Monoclinic Cu4Hg2Si2Te3S5 from first principles

This crystal was derived from Cu2HgSiS4 (Pmn21) by replacing 37.5% of the S by Te in an ordered pattern.

HSE06: hybrid DFT (VASP), gave the structure
r2SCAN: meta-GGA DFT (VASP), relaxed for itself

Computing times, on virtual CPUs of a shared Intel Xeon server
Method | k-points | One run
HSE06 (VASP) | 2×2×2 | 7.5 min on 16 CPUs
r2SCAN (VASP) | 3×4×4 | 2.9 min on 12 CPUs
r2SCAN0 (VASP) | 2×2×2 | 3.2 min on 16 CPUs
One run is the wall time to compute the 16-atom cell from scratch, at fixed geometry with those k-points, plus any analysis of its bands, orbitals and charges, which differs between methods. Semilocal runs correct the energies, forces and stresses of HSE06 (VASP) for a coarse k-mesh, and a single run's time leaves them out.

Spin-orbit coupling is left out of the properties listed below, though the crystal holds Hg and Te. The formation energy's elemental references include the S8 molecule. The HSE06 k-mesh is coarse, which can put its gap about 0.1 eV off.

data_Cu4Hg2Si2Te3S5
_symmetry_space_group_name_H-M 'Pm'
_symmetry_Int_Tables_number 6
_cell_length_a 6.68
_cell_length_b 8.017
_cell_length_c 6.752
_cell_angle_alpha 90
_cell_angle_beta 90.24
_cell_angle_gamma 90
loop_
_atom_site_label
_atom_site_fract_x
_atom_site_fract_y
_atom_site_fract_z
Si1 0.9659 0 0.6721
Si2 0.4696 0.5 0.3017
S1 0.8981 0 0.358
Te1 0.4002 0.5 0.6642
Te2 0.3396 0 0.709
Te3 0.8437 0.5 0.2682
S2 0.8681 0.2143 0.8356
S3 0.363 0.2759 0.1612
Cu1 0.0156 0.2236 0.1581
Cu2 0.5274 0.2465 0.8608
Hg1 0.5125 0 0.3451
Hg2 0.9895 0.5 0.6502

Method | Band gap (eV) | Formation energy (eV/atom) | Volume per atom (Å³)
HSE06 | 0.79 | −0.358 | 22.60
r2SCAN | 0.22 | −0.319 | 22.40

In HSE06 the valence edge is mainly Te p and Cu d. r2SCAN0 typically makes a semiconductor's gap 0.7 eV too wide. The hybrid r2SCAN0 in the program VASP disagrees on the band gap, giving 1.62 eV.

At 0 K, the machine-learned potential PET-MAD-S 1.6+D3(BJ) finds no imaginary vibration in a supercell of 64 atoms. Its HSE06 energy of mixing from Cu2HgSiS4 and Cu2HgSiTe4 in the Pmn21 structure is +52 meV/atom.